Crystal record: Cd5HgSTe5 (Pmm2)

Cd5HgSTe5 was modelled from Cd5ZnSTe5 (Pmm2; itself made from CdTe by substitution) by replacing Zn by Hg.

How was it computed?
The geometry is from HSE06 (VASP, 450 eV cutoff) under symmetry constraints. Single-point runs followed with G0W0@HSE06 (VASP).

Computing times, on virtual CPUs of a shared Intel Xeon server
Method | k-points | One run
HSE06 (VASP) | 3×3×1 | not given
r2SCAN (VASP) | 6×6×2 | not given
TASK (VASP) | 6×6×2 | not given
GLLB-SC (GPAW) | 6×6×2 | 3.4 min on 4 CPUs
M05 (VASP) | 4×4×1 | not given
G0W0@HSE06 (VASP) | 3×3×1 | not given
evGW0@r2SCAN (VASP) | 3×3×1 | not given
One run is the wall time to compute the 12-atom cell from scratch, at fixed geometry with those k-points, plus any analysis of its bands, orbitals and charges, which differs between methods. Semilocal runs correct the energies, forces and stresses of HSE06 (VASP) for a coarse k-mesh, and a single run's time leaves them out.

The G0W0@HSE06 gap is rough, as its basis and k-mesh aren't fully converged. Spin-orbit coupling is left out of the properties listed below, though the crystal holds Hg and Te. The formation energy's elemental references include the S8 molecule. Optical values are for the mean permittivity over polarisations, from direct transitions, broadened by 0.1 eV or more, and lack excitons, local fields and phonons. They have a k-mesh of their own, which can leave them a few per cent off. For G0W0@HSE06 they come from the transitions of r2SCAN, all moved by the difference between the direct gaps, which can jump by a few tenths of an eV where that gap changes its k-point or its bands. For HSE06 they come from its own bands, often on a coarser mesh. The onset of absorption is not the band gap. In tests on known crystals, it was typically 23% too low in PBEsol and 8% too low in r2SCAN, but 9% too high with the hybrid HSE06. The HSE06 k-mesh is coarse, which can put its gap about 0.1 eV off. A review of the runs doubts the onset of strong absorption (10 per μm) from M05 (VASP), as the result may have an error that comes from the set-up or the analysis.

Where are the atoms?
Orthorhombic, Pmm2 (No. 25), with a = 4.570 Å, b = 4.570 Å, c = 19.253 Å
S 1b (0, 1/2, 0.4167)
Hg 1d (1/2, 1/2, 0.8298)
Cd 1a (0, 0, 0.0034), 1d (1/2, 1/2, 0.1772), 1a (0, 0, 0.3498), 1d (1/2, 1/2, 0.4835), 1a (0, 0, 0.6563)
Te 1c (1/2, 0, 0.2636), 1c (1/2, 0, 0.5698), 1b (0, 1/2, 0.7430), 1c (1/2, 0, 0.9166), 1b (0, 1/2, 0.0903)

What does the calculation predict?
Property | HSE06 | G0W0@HSE06
Band gap (eV) | 1.12 | 1.31
Formation energy (eV/atom) | −0.543 | n/a
Volume per atom (Å³) | 33.51 | n/a
Onset of strong absorption (10 per μm), in eV | 2.54 | 2.55

In HSE06 the gap is direct; the valence edge is mainly Te p; the conduction edge is mainly Te s and Cd s. The self-consistent evGW0@r2SCAN in the program VASP gives a band gap of 1.18 eV. Local-orbital WC in the program SIESTA disagrees on the band gap, giving 0.31 eV. PBEsol in the program GPAW disagrees on the band gap, giving 0.31 eV.

What is known of its stability?
At 0 K, the machine-learned potential PET-OMat-S finds no imaginary vibration in a supercell of 48 atoms.